LaYO2H2 (P4/nmm)

This crystal was built from LaOH (P4/nmm) by replacing 50% of the La by Y in an ordered pattern.

Method
We optimised the atoms and lattice with plane-wave PBE in Quantum ESPRESSO, keeping the symmetry. We then ran the hybrid PBE0@PBE (GPAW) on the result. For comparison we relaxed it with the machine-learned potential MACE-MPA-0.

Computing times, on virtual CPUs of a shared server
Method | k-points | One run
PBE (Quantum ESPRESSO) | 4×3×3 | 4 min on 4 CPUs
r2SCAN+rVV10 (VASP) | 4×3×3 | not given
PBE0@PBE (GPAW) | 2×2×2 | not given
MACE-MPA-0 | n/a | under 1 s on 1 CPU
One run is the wall time to compute the 24-atom cell from scratch, at fixed geometry with those k-points, plus any analysis of its bands, orbitals and charges, which differs between methods.

Structure
The crystal is tetragonal (P4/nmm). Its primitive cell in extended XYZ format, in Å:
24
Lattice="0 0 5.5395 7.807 0 0 0 7.807 0" pbc="T T T"
H 3.903 6.04 4.227
H 3.903 1.767 4.227
H 5.671 0 4.227
H 2.136 0 4.227
H 6.04 3.903 1.312
H 0 5.671 1.312
H 0 2.136 1.312
H 1.767 3.903 1.312
O 2.071 3.903 4.212
O 0 1.833 4.212
O 0 5.974 4.212
O 5.736 3.903 4.212
O 1.833 0 1.327
O 5.974 0 1.327
O 3.903 2.071 1.327
O 3.903 5.736 1.327
La 1.952 5.855 2.77
La 1.952 1.952 2.77
La 5.855 5.855 2.77
La 5.855 1.952 2.77
Y 3.903 0 0.274
Y 0 3.903 5.266
Y 3.903 3.903 0
Y 0 0 0

Properties
Property | Method and value
Band gap (eV) | PBE gives 2.46, PBE0@PBE gives 4.26
Formation energy (eV/atom) | PBE gives −2.230, MACE-MPA-0 gives −2.356
Volume per atom (Å³) | PBE gives 14.07, MACE-MPA-0 gives 14.01
Bulk modulus (GPa) | MACE-MPA-0 gives 108

In PBE the gap is indirect; the valence edge is mainly H s and O p.

Stability
At 0 K, MACE-MPA-0 finds no imaginary vibration in a supercell of 48 atoms. Its PBE energy of mixing from LaOH and YOH in the P4/nmm structure is +20 meV/atom.